Tetragonal La4Mn3O10 from first principles

The starting structure is that of La4Ni3O10 (I4/mmm), with Ni replaced by Mn.

VASP relaxed the atoms and the lattice in PBE+U, with PBE PAW potentials (O, Mn_pv, La), a 520 eV cutoff, Gaussian smearing of 0.05 eV, U = 3.9 eV on Mn d and 6×6×6 k-points along the computed cell's own vectors. r2SCAN was run once at that geometry, with no U, from the same starting spins. The spins are collinear and spin–orbit coupling is left out, so no moment has an orbital part. An atom's moment is the part within a sphere round it, so the atoms' moments needn't add up to the cell's. In a test, such moments on V to Ni lay typically 0.2 to 0.4 μB from measured ordered moments. In a test, a search of spin orders like the one below ended with antiparallel spins for three in four known antiferromagnets, and with parallel ones for seven in eight ferromagnets.

Computing times, on virtual CPUs of a shared Intel Xeon server
Method | k-points | Work | Runs | Total CPU time
PBE+U (VASP) | 6×6×6 | 1 cell of 17 atoms, relaxed | 5 | 4.8 h
r2SCAN (VASP) | 6×6×6 | 1 cell of 17 atoms, fixed geometry | 1 | 67 min
A total includes any relaxation, mostly from another method's geometry, and further runs for band edges, spin states, other properties or references, whose cells and meshes can differ.

A machine-learned potential finds that the relaxed structure, once disturbed, distorts and gains about 33 meV per atom or more. In a metal, r2SCAN tends to overstate moments. The PBE+U formation energy is against the pure elements, each relaxed by the same method but with no U on Mn. It includes the fitted corrections of Wang et al. (2021) that the Materials Project uses: −0.687 eV for each O and −1.668 eV for each Mn. In a test on known compounds, such values lay typically 0.05 eV per atom from measured enthalpies, and over 0.18 in one case of ten. It doesn't show whether the crystal is stable against other compounds.

Property | Method and value
Net spin moment of the 17-atom cell | PBE+U gives 13.00 μB, r2SCAN gives 13.00 μB
Formation energy | PBE+U gives −3.053 eV/atom
Volume | PBE+U gives 13.25 Å³ per atom

In PBE+U the state given has parallel spins, and no gap or one of under 0.1 eV. Its spins started with sizes of 5 μB on Mn. The crystal was first relaxed from a start with parallel spins, and two other patterns of signs were then tried at that geometry. The first state is the one given. The nearest other had antiparallel spins that don't cancel, with a net moment of 4.10 μB for this cell, and lay 28 meV per atom of Mn above it. An order that wasn't tried may lie lower. The relaxation kept the symmetry of the atoms and their starting spins. Any distortions of under 0.02 Å were then averaged out.

The crystal is tetragonal (I4/mmm). Its 17-atom cell in fractional coordinates:
a, b, c = 3.969, 3.969, 14.569 Å; α, β, γ = 97.83°, 82.17°, 90°
O 0.22 0.78 0.56
O 0.78 0.22 0.44
O 0.3586 0.1414 0.2828
O 0.1414 0.3586 0.7172
O 0.6414 0.8586 0.7172
O 0.8586 0.6414 0.2828
O 0.0685 0.9315 0.863
O 0 0.5 0
O 0.9315 0.0685 0.137
O 0.5 0 0
Mn 0.1406 0.8594 0.7187
Mn 0.8594 0.1406 0.2813
Mn 0 0 0
La 0.3003 0.6997 0.3995
La 0.6997 0.3003 0.6005
La 0.433 0.567 0.134
La 0.567 0.433 0.866

Spin moments in μB, in the same order of atoms:
PBE+U: 0.03 0.03 0.00 0.00 0.00 0.00 0.00 −0.01 0.00 −0.01 4.22 4.22 3.97 0.02 0.02 0.02 0.02
r2SCAN: 0.04 0.04 0.04 0.04 0.04 0.04 0.04 0.04 0.04 0.04 4.08 4.08 3.82 0.02 0.02 0.02 0.02